Relaxed structures: Ag3InTiSe4

One point defect at a time was put into Ag3InTiSe4: Ag-on-Ti antisite; Ag vacancy. The perfect cell has 36 atoms. Its lattice was held, and the atoms relaxed.

Ag3InTiSe4 (P-43m), relaxed in r2SCAN (VASP):
{"group": "P-43m", "cell": {"a": 6.34}, "sites": [["Ag", "3c", 0, 0.5, 0.5], ["In", "1a", 0, 0, 0], ["Se", "4e", 0.2779, 0.2779, 0.7221], ["Ti", "1b", 0.5, 0.5, 0.5]]}

A neutral Ag-on-Ti antisite in Ag3InTiSe4 (P-43m), 36-atom cell, spin-polarized, relaxed in r2SCAN (VASP):
{"group": "I-43m", "cell": {"a": 12.68}, "sites": [["Ag", "2a", 0, 0, 0], ["Ag", "12d", 0, 0.25, 0.5], ["Ag", "12e", 0, 0, 0.2434], ["In", "8c", 0.2485, 0.2485, 0.2485], ["Se", "8c", 0.1233, 0.1233, 0.1233], ["Se", "24g", 0.1114, 0.1114, 0.6124], ["Ti", "6b", 0, 0, 0.5]]}

A neutral Ag-on-Ti antisite in Ag3InTiSe4 (P-43m), 36-atom cell, spin-polarized, relaxed in PBEsol (VASP):
{"group": "I-43m", "cell": {"a": 12.474}, "sites": [["Ag", "2a", 0, 0, 0], ["Ag", "12d", 0, 0.25, 0.5], ["Ag", "12e", 0, 0, 0.2458], ["In", "8c", 0.2491, 0.2491, 0.2491], ["Se", "8c", 0.1227, 0.1227, 0.1227], ["Se", "24g", 0.113, 0.113, 0.6137], ["Ti", "6b", 0, 0, 0.5]]}

A neutral Ag vacancy in Ag3InTiSe4 (P-43m), 36-atom cell, relaxed in r2SCAN (VASP):
{"group": "I-42m", "cell": {"a": 12.68, "c": 12.68}, "sites": [["Ag", "2a", 0, 0, 0], ["Ag", "4c", 0, 0.5, 0], ["Ag", "16j", 0.0071, 0.2478, 0.7493], ["In", "8i", 0.2459, 0.2459, 0.5059], ["Se", "8i", 0.1056, 0.1056, 0.6343], ["Se", "8i", 0.1113, 0.1113, 0.139], ["Se", "16j", 0.1087, 0.387, 0.3604], ["Ti", "4d", 0, 0.5, 0.25], ["Ti", "4e", 0, 0, 0.2496]]}

A neutral Ag vacancy in Ag3InTiSe4 (P-43m), 36-atom cell, relaxed in PBEsol (VASP):
{"group": "I-42m", "cell": {"a": 12.474, "c": 12.474}, "sites": [["Ag", "2a", 0, 0, 0], ["Ag", "4c", 0, 0.5, 0], ["Ag", "16j", 0.0059, 0.2478, 0.7489], ["In", "8i", 0.2457, 0.2457, 0.5056], ["Se", "8i", 0.1058, 0.1058, 0.6329], ["Se", "8i", 0.1131, 0.1131, 0.1367], ["Se", "16j", 0.1106, 0.3859, 0.3619], ["Ti", "4d", 0, 0.5, 0.25], ["Ti", "4e", 0, 0, 0.2478]]}
